Trigonal HfSn4Se10 from first principles

The starting structure is that of SnSe2 (P-3m1), with 1/5 of the Sn replaced by Hf in one ordered arrangement.

How was it computed?
The geometry is from r2SCAN+D3(BJ) (VASP, 450 eV cutoff) under symmetry constraints. Single-point runs followed with the hybrid HSE06@PBE (GPAW). Values from rev-vdW-DF2 (VASP) follow a separate relaxation.

Computing times, on virtual CPUs of a shared Intel Xeon server
Method | k-points | One run
r2SCAN+D3(BJ) (VASP) | 8×8×1 | not given
rev-vdW-DF2 (VASP) | 8×8×1 | not given
GLLB-SC (GPAW) | 8×8×1 | 2.9 min on 6 CPUs
HSE06@PBE (GPAW) | 4×4×1 | 3.2 min on 4 CPUs
One run is the wall time to compute the 15-atom cell from scratch, at fixed geometry with those k-points, plus any analysis of its bands, orbitals and charges, which differs between methods.

Where are the atoms?
data_HfSn4Se10
_symmetry_space_group_name_H-M 'P-3m1'
_symmetry_Int_Tables_number 164
_cell_length_a 3.809
_cell_length_b 3.809
_cell_length_c 31.141
_cell_angle_alpha 90
_cell_angle_beta 90
_cell_angle_gamma 120
loop_
_atom_site_label
_atom_site_fract_x
_atom_site_fract_y
_atom_site_fract_z
Se1 0.6667 0.3333 0.0496
Se2 0.6667 0.3333 0.25
Se3 0.3333 0.6667 0.151
Se4 0.6667 0.3333 0.451
Se5 0.3333 0.6667 0.3515
Sn1 0 0 0.1003
Sn2 0 0 0.3008
Hf1 0 0 0.5

What does the calculation predict?
Band gap (eV): r2SCAN+D3(BJ) gives 0.84, HSE06@PBE gives 1.23, rev-vdW-DF2 gives 0.35
Formation energy (eV/atom): r2SCAN+D3(BJ) gives −0.664, rev-vdW-DF2 gives −0.538
Volume per atom (Å³): r2SCAN+D3(BJ) gives 26.08, rev-vdW-DF2 gives 26.08
Harmonic-mean electron mass (m_e): rev-vdW-DF2 gives 0.390

In r2SCAN+D3(BJ) the gap is indirect; the valence edge is mainly Se p; the conduction edge is mainly Se p and Sn s. mBJ in the program VASP has no result, as it failed a test of convergence.

What is known of its stability?
At 0 K, the machine-learned potential SevenNet-l3i5+D3(BJ) finds no imaginary vibration in a supercell of 60 atoms.